Relaxed structures: TiMo2S3Se3

In TiMo2S3Se3, one S atom in 9 (next to 1 Mo and 2 Ti) was replaced by P or Bi. All runs used one cell of 27 atoms, in which the atoms and the lattice relaxed.

TiMo2S3Se3 (Cm), relaxed in r2SCAN+D3(BJ):
{"group": "Cm", "cell": {"a": 12.576, "b": 3.281, "c": 9.948, "beta": 121.57}, "sites": [["Mo", "2a", 0.1705, 0.5, 0.3435], ["Mo", "2a", 0.3305, 0, 0.65], ["S", "2a", 0.1664, 0.5, 0.0956], ["S", "2a", 0.2868, 0.5, 0.7954], ["S", "2a", 0.331, 0, 0.4133], ["Se", "2a", 0.0115, 0, 0.7502], ["Se", "2a", 0.0979, 0, 0.4716], ["Se", "2a", 0.4347, 0, 0.138], ["Ti", "2a", 0.0067, 0, 0.0084]]}

TiMo2S3Se3 (Cm), relaxed in rVV10:
{"group": "Cm", "cell": {"a": 12.641, "b": 3.332, "c": 10.084, "beta": 121.38}, "sites": [["Mo", "2a", 0.17, 0.5, 0.3427], ["Mo", "2a", 0.3316, 0, 0.6512], ["S", "2a", 0.1665, 0.5, 0.0953], ["S", "2a", 0.2865, 0.5, 0.7954], ["S", "2a", 0.3319, 0, 0.4139], ["Se", "2a", 0.0146, 0, 0.7511], ["Se", "2a", 0.0963, 0, 0.4716], ["Se", "2a", 0.432, 0, 0.137], ["Ti", "2a", 0.0065, 0, 0.0078]]}

TiMo2S3Se3 (Cm), relaxed in r2SCAN+D3(BJ)-ATM:
{"group": "Cm", "cell": {"a": 12.708, "b": 3.287, "c": 10.009, "beta": 121.96}, "sites": [["Mo", "2a", 0.1704, 0.5, 0.3438], ["Mo", "2a", 0.3304, 0, 0.6497], ["S", "2a", 0.1655, 0.5, 0.0964], ["S", "2a", 0.2878, 0.5, 0.7947], ["S", "2a", 0.3299, 0, 0.4137], ["Se", "2a", 0.0104, 0, 0.7505], ["Se", "2a", 0.099, 0, 0.4712], ["Se", "2a", 0.4358, 0, 0.1374], ["Ti", "2a", 0.0068, 0, 0.0085]]}

P substituting for S (next to 1 Mo and 2 Ti) in TiMo2S3Se3 (Cm), 1 in 9, relaxed in r2SCAN+D3(BJ):
27
Lattice="6.184 4.9819 -0.029 -6.184 4.9819 0.029 1.0583 4.9819 8.6122" pbc="T T T"
Ti 0.057 6.643 0.041
S 1.629 5.017 0.834
S 1.629 8.268 0.834
P 1.132 1.661 0.871
Se 4.965 6.643 1.055
Se -1.552 5.02 1.178
Se -1.552 8.265 1.178
Mo 0.351 4.964 2.929
Mo 0.351 8.321 2.929
Mo 0.366 11.625 3.106
S 1.948 6.643 3.588
S -4.198 8.314 3.648
S 1.986 9.953 3.619
Se -1.173 6.643 4.048
Se 4.973 8.326 4.061
Se -1.211 9.941 4.09
Mo 0.77 6.643 5.658
Mo -5.422 8.297 5.694
Mo 0.762 9.97 5.665
Se 2.531 8.306 6.446
Se -3.653 9.962 6.475
Se 2.521 11.625 6.469
S -0.578 8.307 6.811
S 5.606 9.96 6.783
S -0.545 11.625 6.856
Ti 1.087 8.54 8.536
Ti 1.087 14.709 8.536

P substituting for S (next to 1 Mo and 2 Ti) in TiMo2S3Se3 (Cm), 1 in 9, relaxed in rVV10:
27
Lattice="6.2313 5.0559 -0.044 -6.2313 5.0559 0.044 1.046 5.0559 8.7368" pbc="T T T"
Ti 0.061 6.741 0.03
S 1.645 5.094 0.847
S 1.645 8.389 0.847
P 1.14 1.685 0.878
Se 4.968 6.741 1.048
Se -1.59 5.095 1.187
Se -1.59 8.387 1.187
Mo 0.346 5.038 2.966
Mo 0.346 8.444 2.966
Mo 0.361 11.797 3.145
S 1.963 6.741 3.646
S -4.232 8.437 3.719
S 1.999 10.101 3.675
Se -1.21 6.741 4.107
Se 4.984 8.448 4.104
Se -1.247 10.09 4.148
Mo 0.77 6.741 5.746
Mo -5.471 8.419 5.799
Mo 0.76 10.119 5.755
Se 2.562 8.428 6.551
Se -3.669 10.11 6.595
Se 2.557 11.797 6.567
S -0.601 8.43 6.911
S 5.631 10.108 6.867
S -0.568 11.797 6.955
Ti 1.075 8.671 8.659
Ti 1.075 14.923 8.659

P substituting for S (next to 1 Mo and 2 Ti) in TiMo2S3Se3 (Cm), 1 in 9, relaxed in r2SCAN+D3(BJ)-ATM:
27
Lattice="6.2466 4.9884 -0.0371 -6.2466 4.9884 0.0371 1.0577 4.9884 8.6266" pbc="T T T"
Ti 0.058 6.651 0.042
S 1.629 5.023 0.837
S 1.629 8.279 0.837
P 1.127 1.663 0.874
Se 5.028 6.651 1.049
Se -1.552 5.026 1.179
Se -1.552 8.276 1.179
Mo 0.349 4.971 2.933
Mo 0.349 8.332 2.933
Mo 0.364 11.64 3.113
S 1.985 3.336 3.626
S 1.945 6.651 3.597
S 1.985 9.966 3.626
Se -1.173 6.651 4.056
Se 5.034 8.338 4.061
Se -1.213 9.953 4.098
Mo 0.771 6.651 5.669
Mo -5.484 8.307 5.711
Mo 0.762 9.984 5.674
Se 2.532 8.318 6.455
Se -3.715 9.973 6.492
Se 2.523 11.64 6.479
S -0.577 8.319 6.821
S 5.67 9.972 6.784
S -0.545 11.64 6.865
Ti 1.087 8.553 8.551
Ti 1.087 14.727 8.551

Bi substituting for S (next to 1 Mo and 2 Ti) in TiMo2S3Se3 (Cm), 1 in 9, relaxed in r2SCAN+D3(BJ):
27
Lattice="6.4488 4.9158 0.0038 -6.4488 4.9158 -0.0038 1.1524 4.9158 8.4349" pbc="T T T"
Ti -0.154 3.29 0.051
Ti 6.295 4.903 0.055
Ti 0.093 6.554 0.062
Bi -4.014 6.554 0.41
S 1.55 4.833 0.789
S 1.55 8.276 0.789
Se -1.577 4.934 1.188
Se 4.841 6.554 1.167
Se -1.577 8.175 1.188
Mo 6.802 6.554 2.785
Mo 0.355 4.892 2.873
Mo 0.355 8.217 2.873
S 1.997 3.269 3.475
S 1.965 6.554 3.536
S 1.997 9.84 3.475
Se -1.168 6.554 4.023
Se 5.295 8.157 4.013
Se -1.153 9.868 4.009
Mo 0.775 6.554 5.62
Mo -5.609 8.199 5.57
Mo 0.84 9.825 5.574
Se 2.624 11.47 6.317
Se 2.594 8.156 6.374
Se -3.855 9.868 6.371
S -0.581 8.231 6.721
S 5.868 9.794 6.725
S -0.423 11.47 6.742

Bi substituting for S (next to 1 Mo and 2 Ti) in TiMo2S3Se3 (Cm), 1 in 9, relaxed in rVV10:
27
Lattice="6.5313 4.9924 0.0302 -6.5313 4.9924 -0.0302 1.2016 4.9924 8.5593" pbc="T T T"
Ti -0.154 3.339 0.043
Ti 6.378 4.982 0.074
Ti 0.099 6.657 0.064
Bi -4.086 6.657 0.44
S 1.572 4.911 0.793
S 1.572 8.402 0.793
Se -1.594 5.003 1.211
Se 4.895 6.657 1.21
Se -1.594 8.31 1.211
Mo 6.9 6.657 2.849
Mo 0.378 4.966 2.915
Mo 0.378 8.347 2.915
S 2.041 3.32 3.525
S 2.041 9.993 3.525
S 2.013 6.657 3.581
Se -1.176 6.657 4.085
Se 5.365 8.287 4.102
Se -1.166 10.019 4.072
Mo -5.66 8.327 5.625
Mo 0.812 6.657 5.698
Mo 0.871 9.978 5.655
Se -3.864 10.018 6.425
Se 2.698 11.649 6.404
Se 2.667 8.287 6.455
S -0.561 8.356 6.825
S -0.399 11.649 6.85
S 5.97 9.949 6.855

Bi substituting for S (next to 1 Mo and 2 Ti) in TiMo2S3Se3 (Cm), 1 in 9, relaxed in r2SCAN+D3(BJ)-ATM:
27
Lattice="6.5055 4.9231 0.002 -6.5055 4.9231 -0.002 1.1602 4.9231 8.4473" pbc="T T T"
Ti -0.154 3.298 0.053
Ti 6.352 4.907 0.055
Ti 0.09 6.564 0.062
Bi -4.057 6.564 0.42
S 1.549 4.84 0.791
S 1.549 8.288 0.791
Se -1.581 4.944 1.189
Se 4.902 6.564 1.167
Se -1.581 8.185 1.189
Mo 0.358 1.641 2.782
Mo 0.355 4.9 2.875
Mo 0.355 8.228 2.875
S 1.999 3.276 3.478
S 1.964 6.564 3.542
S 1.999 9.852 3.478
Se -1.163 6.564 4.032
Se 5.358 8.168 4.016
Se -1.148 9.883 4.014
Mo 0.781 6.564 5.633
Mo -5.66 8.211 5.579
Mo 0.846 9.841 5.581
Se 2.63 11.487 6.326
Se 2.6 8.169 6.384
Se -3.905 9.883 6.382
S -0.572 8.245 6.729
S 5.934 9.807 6.731
S -0.418 11.487 6.752
